Relaxed structures: Pb2HfTiO6

Biaxial strain was applied to Pb2HfTiO6 in the (001) plane. Positive strain is tensile. Indices refer to the conventional cell of the ordered crystal (Pmm2). On the tetragonal axes of the simpler crystal in which Ti and Hf aren't told apart, (001) is of the type {001}. The atoms and the rest of the lattice relaxed, so that the only stress is the imposed one.

Pb2HfTiO6 (Pmm2), relaxed in PBE (VASP):
{"group": "Pmm2", "cell": {"a": 4.054, "b": 8.012, "c": 4.287}, "sites": [["Hf", "1a", 0, 0, 0.9034], ["O", "1a", 0, 0, 0.4406], ["O", "1b", 0, 0.5, 0.4752], ["O", "1c", 0.5, 0, 0.9747], ["O", "1d", 0.5, 0.5, 0.971], ["O", "2g", 0, 0.2596, 0.9746], ["Pb", "2h", 0.5, 0.2576, 0.3396], ["Ti", "1b", 0, 0.5, 0.8868]]}

Pb2HfTiO6 (Pmm2), -1.6% biaxial strain in the (001) plane, relaxed in PBE (VASP):
{"group": "Pmm2", "cell": {"a": 3.989, "b": 7.883, "c": 4.46}, "sites": [["Hf", "1a", 0, 0, 0.8879], ["O", "1a", 0, 0, 0.4486], ["O", "1b", 0, 0.5, 0.4851], ["O", "1c", 0.5, 0, 0.9827], ["O", "1d", 0.5, 0.5, 0.973], ["O", "2g", 0, 0.2591, 0.9797], ["Pb", "2h", 0.5, 0.2567, 0.332], ["Ti", "1b", 0, 0.5, 0.8793]]}

Pb2HfTiO6 (Pmm2), -0.8% biaxial strain in the (001) plane, relaxed in PBE (VASP):
{"group": "Pmm2", "cell": {"a": 4.021, "b": 7.948, "c": 4.36}, "sites": [["Hf", "1a", 0, 0, 0.8962], ["O", "1a", 0, 0, 0.4435], ["O", "1b", 0, 0.5, 0.4791], ["O", "1c", 0.5, 0, 0.9787], ["O", "1d", 0.5, 0.5, 0.9718], ["O", "2g", 0, 0.2594, 0.9768], ["Pb", "2h", 0.5, 0.2572, 0.3369], ["Ti", "1b", 0, 0.5, 0.8833]]}

Pb2HfTiO6 (Pmm2), +0.8% biaxial strain in the (001) plane, relaxed in PBE (VASP):
{"group": "Pmm2", "cell": {"a": 4.086, "b": 8.076, "c": 4.235}, "sites": [["Hf", "1a", 0, 0, 0.9093], ["O", "1a", 0, 0, 0.4392], ["O", "1b", 0, 0.5, 0.4727], ["O", "1c", 0.5, 0, 0.9713], ["O", "1d", 0.5, 0.5, 0.9707], ["O", "2g", 0, 0.2598, 0.973], ["Pb", "2h", 0.5, 0.2579, 0.3405], ["Ti", "1b", 0, 0.5, 0.8898]]}

Pb2HfTiO6 (Pmm2), +1.6% biaxial strain in the (001) plane, relaxed in PBE (VASP):
{"group": "Pmm2", "cell": {"a": 4.119, "b": 8.14, "c": 4.195}, "sites": [["Hf", "1a", 0, 0, 0.9142], ["O", "1a", 0, 0, 0.4386], ["O", "1b", 0, 0.5, 0.4713], ["O", "1c", 0.5, 0, 0.9688], ["O", "1d", 0.5, 0.5, 0.9708], ["O", "2g", 0, 0.2599, 0.972], ["Pb", "2h", 0.5, 0.2582, 0.3401], ["Ti", "1b", 0, 0.5, 0.8923]]}

Pb2HfTiO6 (Pmm2), +1.6% biaxial strain in the (001) plane, other dimensions held, relaxed in PBE (VASP):
{"group": "Pmm2", "cell": {"a": 4.119, "b": 8.14, "c": 4.287}, "sites": [["Hf", "1a", 0, 0, 0.9071], ["O", "1a", 0, 0, 0.4435], ["O", "1b", 0, 0.5, 0.4802], ["O", "1c", 0.5, 0, 0.9721], ["O", "1d", 0.5, 0.5, 0.9742], ["O", "2g", 0, 0.2595, 0.975], ["Pb", "2h", 0.5, 0.2575, 0.3317], ["Ti", "1b", 0, 0.5, 0.8894]]}
